Relaxed structures: TaNiSi

In TaNiSi, every Ta atom was replaced by Ti, V or Zr. Each began in the structure of TaNiSi, and the atoms and the lattice relaxed within its symmetry.

TaNiSi (C2/m), relaxed in PBEsol:
{"group": "C2/m", "cell": {"a": 9.109, "b": 3.698, "c": 6.08, "beta": 129.36}, "sites": [["Ni", "4i", 0.1637, 0.5, 0.0907], ["Si", "4i", 0.1626, 0.5, 0.7126], ["Ta", "4i", 0.0648, 0, 0.3161]]}

TaNiSi (C2/m), relaxed in r2SCAN+rVV10:
{"group": "C2/m", "cell": {"a": 9.106, "b": 3.692, "c": 6.092, "beta": 129.32}, "sites": [["Ni", "4i", 0.1642, 0.5, 0.0894], ["Si", "4i", 0.1623, 0.5, 0.7118], ["Ta", "4i", 0.065, 0, 0.3165]]}

TaNiSi (C2/m), relaxed in HSE06:
{"group": "C2/m", "cell": {"a": 9.11, "b": 3.693, "c": 6.111, "beta": 129.23}, "sites": [["Ni", "4i", 0.1651, 0.5, 0.0887], ["Si", "4i", 0.1626, 0.5, 0.7119], ["Ta", "4i", 0.0648, 0, 0.3172]]}

TaNiSi (C2/m), relaxed in HSE03:
{"group": "C2/m", "cell": {"a": 9.118, "b": 3.694, "c": 6.116, "beta": 129.22}, "sites": [["Ni", "4i", 0.165, 0.5, 0.0886], ["Si", "4i", 0.1624, 0.5, 0.7117], ["Ta", "4i", 0.0651, 0, 0.3175]]}

TiNiSi (C2/m), relaxed in PBEsol:
{"group": "C2/m", "cell": {"a": 9.011, "b": 3.614, "c": 6.04, "beta": 127.67}, "sites": [["Ni", "4i", 0.165, 0.5, 0.0807], ["Si", "4i", 0.1578, 0.5, 0.6941], ["Ti", "4i", 0.0603, 0, 0.3065]]}

TiNiSi (C2/m), relaxed in r2SCAN+rVV10:
{"group": "C2/m", "cell": {"a": 9.02, "b": 3.619, "c": 6.063, "beta": 127.76}, "sites": [["Ni", "4i", 0.1658, 0.5, 0.0791], ["Si", "4i", 0.1579, 0.5, 0.6937], ["Ti", "4i", 0.0599, 0, 0.306]]}

TiNiSi (C2/m), relaxed in HSE06:
{"group": "C2/m", "cell": {"a": 9.025, "b": 3.599, "c": 6.083, "beta": 127.59}, "sites": [["Ni", "4i", 0.1664, 0.5, 0.0763], ["Si", "4i", 0.1571, 0.5, 0.6915], ["Ti", "4i", 0.0606, 0, 0.3068]]}

TiNiSi (C2/m), relaxed in HSE03:
{"group": "C2/m", "cell": {"a": 9.038, "b": 3.604, "c": 6.084, "beta": 127.65}, "sites": [["Ni", "4i", 0.166, 0.5, 0.0773], ["Si", "4i", 0.1572, 0.5, 0.6925], ["Ti", "4i", 0.0608, 0, 0.3071]]}

VNiSi (C2/m), relaxed in PBEsol:
{"group": "C2/m", "cell": {"a": 8.655, "b": 3.605, "c": 5.778, "beta": 126.93}, "sites": [["Ni", "4i", 0.1644, 0.5, 0.089], ["Si", "4i", 0.1613, 0.5, 0.6973], ["V", "4i", 0.0608, 0, 0.317]]}

VNiSi (C2/m), relaxed in r2SCAN+rVV10:
{"group": "C2/m", "cell": {"a": 8.658, "b": 3.563, "c": 5.843, "beta": 126.72}, "sites": [["Ni", "4i", 0.1645, 0.5, 0.0841], ["Si", "4i", 0.1595, 0.5, 0.6961], ["V", "4i", 0.065, 0, 0.3227]]}

VNiSi (C2/m), relaxed in HSE06:
{"group": "C2/m", "cell": {"a": 8.643, "b": 3.471, "c": 5.954, "beta": 126.04}, "sites": [["Ni", "4i", 0.1649, 0.5, 0.0789], ["Si", "4i", 0.1558, 0.5, 0.6959], ["V", "4i", 0.0754, 0, 0.3376]]}

VNiSi (C2/m), relaxed in HSE03:
{"group": "C2/m", "cell": {"a": 8.651, "b": 3.481, "c": 5.95, "beta": 126.08}, "sites": [["Ni", "4i", 0.1647, 0.5, 0.0789], ["Si", "4i", 0.1562, 0.5, 0.6958], ["V", "4i", 0.0746, 0, 0.3367]]}

ZrNiSi (C2/m), relaxed in PBEsol:
{"group": "C2/m", "cell": {"a": 9.58, "b": 3.795, "c": 6.379, "beta": 130.6}, "sites": [["Ni", "4i", 0.1654, 0.5, 0.091], ["Si", "4i", 0.1625, 0.5, 0.7127], ["Zr", "4i", 0.058, 0, 0.3013]]}

ZrNiSi (C2/m), relaxed in r2SCAN+rVV10:
{"group": "C2/m", "cell": {"a": 9.601, "b": 3.786, "c": 6.41, "beta": 130.24}, "sites": [["Ni", "4i", 0.1673, 0.5, 0.0866], ["Si", "4i", 0.161, 0.5, 0.7083], ["Zr", "4i", 0.0585, 0, 0.3013]]}

ZrNiSi (C2/m), relaxed in HSE06:
{"group": "C2/m", "cell": {"a": 9.589, "b": 3.762, "c": 6.424, "beta": 129.71}, "sites": [["Ni", "4i", 0.1703, 0.5, 0.0821], ["Si", "4i", 0.1585, 0.5, 0.7017], ["Zr", "4i", 0.059, 0, 0.3016]]}

ZrNiSi (C2/m), relaxed in HSE03:
{"group": "C2/m", "cell": {"a": 9.606, "b": 3.774, "c": 6.425, "beta": 129.95}, "sites": [["Ni", "4i", 0.1692, 0.5, 0.0845], ["Si", "4i", 0.1593, 0.5, 0.7044], ["Zr", "4i", 0.0587, 0, 0.3015]]}

VNiSi (C2/m), held on the lattice of TaNiSi, relaxed in r2SCAN:
{"group": "C2/m", "cell": {"a": 9.123, "b": 3.697, "c": 6.108, "beta": 129.24}, "sites": [["Ni", "4i", 0.1628, 0.5, 0.0828], ["Si", "4i", 0.1637, 0.5, 0.7034], ["V", "4i", 0.0653, 0, 0.3239]]}

VNiSi (C2/m), held on the lattice of TaNiSi, relaxed in PBEsol:
{"group": "C2/m", "cell": {"a": 9.109, "b": 3.698, "c": 6.079, "beta": 129.36}, "sites": [["Ni", "4i", 0.1622, 0.5, 0.0862], ["Si", "4i", 0.1641, 0.5, 0.705], ["V", "4i", 0.0643, 0, 0.3212]]}

VNiSi (C2/m), held on the lattice of TaNiSi, relaxed in r2SCAN+rVV10:
{"group": "C2/m", "cell": {"a": 9.106, "b": 3.692, "c": 6.092, "beta": 129.32}, "sites": [["Ni", "4i", 0.1624, 0.5, 0.0834], ["Si", "4i", 0.1639, 0.5, 0.7039], ["V", "4i", 0.0647, 0, 0.3227]]}

VNiSi (C2/m), held on the lattice of TaNiSi, relaxed in HSE06:
{"group": "C2/m", "cell": {"a": 9.11, "b": 3.693, "c": 6.111, "beta": 129.22}, "sites": [["Ni", "4i", 0.1627, 0.5, 0.0757], ["Si", "4i", 0.1658, 0.5, 0.7021], ["V", "4i", 0.0659, 0, 0.3307]]}

VNiSi (C2/m), held on the lattice of TaNiSi, relaxed in HSE03:
{"group": "C2/m", "cell": {"a": 9.118, "b": 3.694, "c": 6.116, "beta": 129.22}, "sites": [["Ni", "4i", 0.1626, 0.5, 0.0761], ["Si", "4i", 0.1656, 0.5, 0.7021], ["V", "4i", 0.0661, 0, 0.3306]]}
